Computed properties of SrAuPdSi2 (I-4m2)

This crystal was derived from SrAuCuSi2 (I-4m2) by replacing Cu by Pd.

Structure relaxed by r2SCAN in our DFT code. Relaxed separately: the hybrid HSE06 (our DFT code).

Computing times, on virtual CPUs of a shared AMD EPYC server
Method | k-points | One run
r2SCAN (our DFT code) | 10×10×10 | 67 s on 1 CPU
TM (VASP) | 10×10×10 | not given
r2SCAN+SOC (our DFT code) | 10×10×10 | 1.8 min on 1 CPU
HSE12s+SOC (our DFT code) | 8×8×8 | 2.7 min on 16 CPUs
HSE06 (our DFT code) | 8×8×8 | 64 s on 4 CPUs
One run is the wall time to compute the 5-atom cell from scratch, at fixed geometry with those k-points, plus any analysis of its bands, orbitals and charges, which differs between methods.

The plasma energy is the unscreened one, from the bands' slopes on the Fermi surface, which was sampled on a fine grid of its own, and not on the k-mesh. It is not the plasmon's energy, which is shifted by transitions between bands. Among metals that have been measured, Drude fits to optical data mostly come within 10% of such values for simple and noble metals. They are up to about 40% lower for transition metals and their compounds, and lower still for strongly correlated ones. The mean over directions is a root mean square. Spin-orbit coupling can matter with Au: in tests on metals with 5d elements, it lowered the plasma energy by 5% typically and 17% at most. The resistivity is only the part that phonons cause in a perfect, ordered crystal, by the Boltzmann equation with harmonic phonons and no thermal expansion. In tests, half of 74 compounds measured 1.1 to 2 times r2SCAN's value, or 1.2 to 2.1 times PBEsol's, in part from their defects. A quarter measured more, carbides often several times as much, and a few about a third less than was computed. Spin-orbit coupling is left out, and can matter with Au: in tests with Ta, W, Re, Ir and Pt, leaving it out put the resistivity 4 to 36% low. The mean over directions is the inverse of the mean conductivity, and is near a polycrystal's value. HSE06 tends to make a metal's bands too wide and its moments too large, so a GGA is often nearer to measurement.

Tetragonal, I-4m2 (No. 119), with a = 4.373 Å, c = 9.991 Å
Si 4e (0, 0, 0.379)
Pd 2c (0, 1/2, 1/4)
Sr 2a (0, 0, 0)
Au 2d (1/2, 0, 1/4)

Property | r2SCAN | HSE06
Formation energy (eV/atom) | −0.645 | −0.636
Volume per atom (Å³) | 19.10 | 19.10
Resistivity from phonons at 300 K (mean over directions), in μΩ cm | 20.9 | n/a
Drude plasma energy (mean over directions), in eV | 5.36 | n/a

It has no band gap in r2SCAN. It has none in HSE12s+SOC or HSE06 either.

At 0 K, r2SCAN finds no imaginary vibration in a supercell of 135 atoms.